Relaxed structures: Au2SnSb

Films of Au2SnSb were cut with (10-10) or (11-20) faces. Each has the bulk's composition, and bare surfaces. Indices refer to the conventional cell of the ordered crystal (R-3m). The in-plane lattice was held at the bulk's, and all atoms relaxed.

Au2SnSb (R-3m), relaxed in r2SCAN:
{"group": "R-3m", "cell": {"a": 4.081, "c": 19.198}, "sites": [["Au", "6c", 0, 0, 0.2501], ["Sb", "3b", 0, 0, 0.5], ["Sn", "3a", 0, 0, 0]]}

The (10-10) surface of Au2SnSb (R-3m), 11.7 Å film, relaxed in r2SCAN:
40
Lattice="19.2033 0 0 0 4.0803 0 0 0 23.5545" pbc="T T F"
Sb 15.217 2.04 5.88
Au 12.479 2.04 6.153
Au 16.594 0 7.185
Au 1.512 2.04 7.181
Sn 6.595 2.04 7.209
Sb 10.186 2.04 7.615
Sn 13.296 0 7.797
Au 8.333 0 7.928
Sn 18.223 2.04 8.1
Sb 2.86 0 8.316
Au 14.962 2.04 8.856
Au 4.673 2.04 9.21
Au 11.039 0 9.475
Sn 6.489 0 10.077
Au 1.028 0 10.302
Sb 15.793 0 10.57
Sn 12.694 2.04 10.67
Au 18.122 2.04 10.854
Au 8.131 2.04 11.23
Sb 2.919 2.04 11.471
Sb 9.883 0 12.084
Au 4.671 0 12.324
Au 13.884 0 12.7
Sn 0.108 0 12.884
Sb 16.213 2.04 12.984
Au 11.774 2.04 13.253
Sn 6.313 2.04 13.478
Au 1.763 2.04 14.08
Au 8.13 0 14.344
Au 17.043 0 14.698
Sb 9.942 2.04 15.238
Sn 13.782 0 15.455
Au 4.47 2.04 15.627
Sn 18.709 2.04 15.758
Sb 2.617 0 15.94
Sn 6.207 0 16.345
Au 11.29 0 16.374
Au 15.412 2.04 16.369
Au 0.323 0 17.402
Sb 16.789 0 17.674

The (10-10) surface of Au2SnSb (R-3m), 11.7 Å film, relaxed in PBEsol:
40
Lattice="18.923 0 0 0 4.0623 0 0 0 23.5545" pbc="T T F"
Sb 15.123 2.031 5.884
Au 12.406 2.031 6.163
Au 1.615 2.031 7.148
Au 16.375 0 7.295
Sn 6.566 2.031 7.418
Sb 10.109 2.031 7.637
Sn 13.162 0 7.828
Au 8.292 0 8.143
Sn 18.073 2.031 8.17
Sb 2.805 0 8.43
Au 14.852 2.031 8.824
Au 4.579 2.031 9.329
Au 10.904 0 9.479
Sn 6.386 0 10.233
Au 0.836 0 10.258
Sb 15.72 0 10.505
Sn 12.599 2.031 10.633
Au 17.806 2.031 10.956
Au 8.15 2.031 11.186
Sb 2.715 2.031 11.454
Sb 9.9 0 12.1
Au 4.466 0 12.368
Au 13.733 0 12.599
Sn 0.016 0 12.922
Sb 15.818 2.031 13.05
Sn 6.229 2.031 13.321
Au 11.78 2.031 13.297
Au 1.711 2.031 14.076
Au 8.036 0 14.225
Au 16.686 0 14.73
Sb 9.81 2.031 15.125
Sn 13.465 0 15.384
Au 4.323 2.031 15.412
Sn 18.377 2.031 15.727
Sb 2.507 0 15.918
Sn 6.049 0 16.137
Au 15.164 2.031 16.26
Au 11 0 16.407
Au 0.209 0 17.392
Sb 16.415 0 17.671

The (11-20) surface of Au2SnSb (R-3m), 14.2 Å film, relaxed in r2SCAN:
28
Lattice="6.8208 0.0231 0 -2.4633 6.6241 0 0 0 25.1873" pbc="T T F"
Sb 3.41 0.012 6.494
Au 1.076 1.661 6.544
Au 3.281 4.987 6.544
Sn -1.232 3.312 6.622
Sn 0 0 8.546
Au 4.446 1.594 8.477
Sb 2.179 3.324 8.536
Au -0.089 5.053 8.477
Sn -1.232 3.312 10.403
Sb 3.41 0.012 10.601
Au 1.095 1.664 10.573
Au 3.262 4.983 10.573
Sn 0 0 12.594
Au 4.547 1.739 12.594
Sb 2.179 3.324 12.594
Au -0.189 4.908 12.594
Sb 3.41 0.012 14.587
Au 1.095 1.664 14.614
Au 3.262 4.983 14.614
Sn -1.232 3.312 14.784
Sn 0 0 16.641
Au 4.446 1.594 16.711
Sb 2.179 3.324 16.651
Au -0.089 5.053 16.711
Au 1.076 1.661 18.643
Sn -1.232 3.312 18.566
Au 3.281 4.987 18.643
Sb 3.41 0.012 18.693

The (11-20) surface of Au2SnSb (R-3m), 14.2 Å film, relaxed in PBEsol:
28
Lattice="6.7296 0.0003 0 -2.4524 6.5948 0 0 0 25.1873" pbc="T T F"
Sb 3.365 0 6.515
Au 1.054 1.636 6.564
Au 3.223 4.959 6.564
Sn -1.226 3.297 6.652
Au 4.369 1.558 8.507
Sb 2.139 3.298 8.54
Au -0.092 5.037 8.507
Sn 0 0 8.563
Sn -1.226 3.297 10.407
Sb 3.365 0 10.643
Au 1.078 1.654 10.578
Au 3.199 4.941 10.578
Sn 0 0 12.594
Au 4.497 1.739 12.594
Sb 2.139 3.298 12.594
Au -0.22 4.856 12.594
Sb 3.365 0 14.545
Au 1.078 1.654 14.61
Au 3.199 4.941 14.61
Sn -1.226 3.297 14.78
Sn 0 0 16.625
Sb 2.139 3.298 16.647
Au 4.369 1.558 16.681
Au -0.092 5.037 16.681
Sn -1.226 3.297 18.535
Au 1.054 1.636 18.623
Au 3.223 4.959 18.623
Sb 3.365 0 18.672
